Trigonal Hf2Y from first principles

Hf2Y was derived from Lu2Y (R-3m; itself made from Lu by substitution) by replacing Lu by Hf.

How was it computed?
The geometry is from PBEsol (VASP, 500 eV cutoff) under symmetry constraints. Single-point runs followed with LAK (VASP). Values from the machine-learned potential PET-MAD-S 1.6 follow a separate relaxation.

Computing times, on virtual CPUs of a shared server
Method | k-points | One run
PBEsol (VASP) | 13×13×13 | 1.7 min on 4 CPUs
LAK (VASP) | 13×13×13 | 7 min on 8 CPUs
PET-MAD-S 1.6 | n/a | under 1 s on 1 CPU
One run is the wall time to compute the 3-atom cell from scratch, at fixed geometry with those k-points, plus any analysis of its bands, orbitals and charges, which differs between methods.

The density of states is a broadened average over interpolated bands, and can be 20% or more from the value at the Fermi level itself. The Fermi velocity is from interpolated bands, which at times puts it 10 to 20% too low.

Where are the atoms?
data_Hf2Y
_symmetry_space_group_name_H-M 'R-3m'
_symmetry_Int_Tables_number 166
_cell_length_a 3.257
_cell_length_b 3.257
_cell_length_c 23.559
_cell_angle_alpha 90
_cell_angle_beta 90
_cell_angle_gamma 120
loop_
_atom_site_label
_atom_site_fract_x
_atom_site_fract_y
_atom_site_fract_z
Y1 0 0 0
Hf1 0 0 0.2166

What does the calculation predict?
Property | PBEsol | PET-MAD-S 1.6 | LAK
Formation energy (eV/atom) | 0.123 | 0.114 | n/a
Volume per atom (Å³) | 24.04 | 25.12 | n/a
Bulk modulus (GPa) | n/a | 61 | n/a
Density of states at E_F (states/eV per atom) | 1.21 | n/a | 0.91
Mean Fermi velocity (10⁵ m/s) | 3.0 | n/a | 3.3

It has no band gap in PBEsol, and the states at the Fermi level are mainly Hf d and Y d. Local-orbital rev-vdW-DF2 in the program CP2K has no result, as its relaxation didn't settle in 14 steps.

What is known of its stability?
At 0 K, PET-MAD-S 1.6 finds no imaginary vibration in a supercell of 48 atoms. In PBEsol it is unstable against its elements.